Relaxed structures: NbMoAl10

In NbMoAl10, every Mo atom was replaced by Ti, Ta or W. Each began in the structure of NbMoAl10, and the atoms and the lattice relaxed within its symmetry.

NbMoAl10 (P312), relaxed in PBEsol (GPAW):
{"group": "P312", "cell": {"a": 4.925, "c": 8.921}, "sites": [["Al", "1a", 0, 0, 0], ["Al", "1b", 0, 0, 0.5], ["Al", "1d", "1/3", "2/3", 0.5], ["Al", "1e", "2/3", "1/3", 0], ["Al", "6l", 0.3381, 0.0053, 0.2518], ["Mo", "1f", "2/3", "1/3", 0.5], ["Nb", "1c", "1/3", "2/3", 0]]}
